Trigonal Sr3NiNb2O9 from first principles

The starting structure is that of Ba3MnNb2O9 (P-3m1), with Mn replaced by Ni, and Ba replaced by Sr.

Method
VASP relaxed the atoms and the lattice in PBE+U, with PBE PAW potentials (O, Ni_pv, Sr_sv, Nb_pv), a 520 eV cutoff, Gaussian smearing of 0.05 eV, U = 6.2 eV on Ni d and 5×5×3 k-points along the computed cell's own vectors. r2SCAN was run once at that geometry, with no U, from the same starting spins. The spins are collinear and spin–orbit coupling is left out, so no moment has an orbital part. An atom's moment is the part within a sphere round it, so the atoms' moments needn't add up to the cell's. In a test, such moments on V to Ni lay typically 0.2 to 0.4 μB from measured ordered moments.

Computing times, on virtual CPUs of a shared Intel Xeon server
Method | k-points | Work | Runs | Total CPU time
PBE+U (VASP) | 5×5×3 | 1 cell of 15 atoms, relaxed | 2 | 8.8 min
r2SCAN (VASP) | 5×5×3 | 1 cell of 15 atoms, fixed geometry | 1 | 16 min
A total includes any relaxation, mostly from another method's geometry, and further runs for band edges, spin states, other properties or references, whose cells and meshes can differ.

A machine-learned potential finds that the relaxed structure, once disturbed, distorts and gains about 11 meV per atom or more. The PBE+U formation energy is against the pure elements, each relaxed by the same method but with no U on Ni. It includes the fitted corrections of Wang et al. (2021) that the Materials Project uses: −0.687 eV for each O and −2.541 eV for each Ni. In a test on known compounds, such values lay typically 0.05 eV per atom from measured enthalpies, and over 0.18 in one case of ten. It doesn't show whether the crystal is stable against other compounds.

Results
Net spin moment of the 15-atom cell: PBE+U gives 2.00 μB, r2SCAN gives 2.00 μB
Formation energy: PBE+U gives −3.030 eV/atom
Volume: PBE+U gives 13.28 Å³ per atom

In PBE+U the state given has parallel spins, and a gap at the computed k-points. Its spins started with sizes of 3 μB on Ni and 0.6 μB on Nb. The crystal was relaxed from a start with parallel spins. No other order was tried, so the true one is left open. The relaxation kept the symmetry of the atoms and their starting spins. Any distortions of under 0.02 Å were then averaged out.

Structure
The crystal is trigonal, P-3m1 (No. 164), with a = 5.720 Å, c = 7.029 Å. These and the sites are of the conventional cell, and the computed one has 15 atoms.

Element | Site | Position | Spin moment in PBE+U (μB) | Spin moment in r2SCAN (μB)
O | 3e | 0, 1/2, 0 | 0.00 | 0.01
O | 6i | 0.1682, 0.3365, 0.3291 | 0.02 | 0.04
Ni | 1b | 0, 0, 1/2 | 1.79 | 1.69
Sr | 1a | 0, 0, 0 | 0.00 | 0.00
Sr | 2d | 2/3, 1/3, 0.3337 | 0.00 | 0.00
Nb | 2d | 1/3, 2/3, 0.1813 | 0.03 | 0.04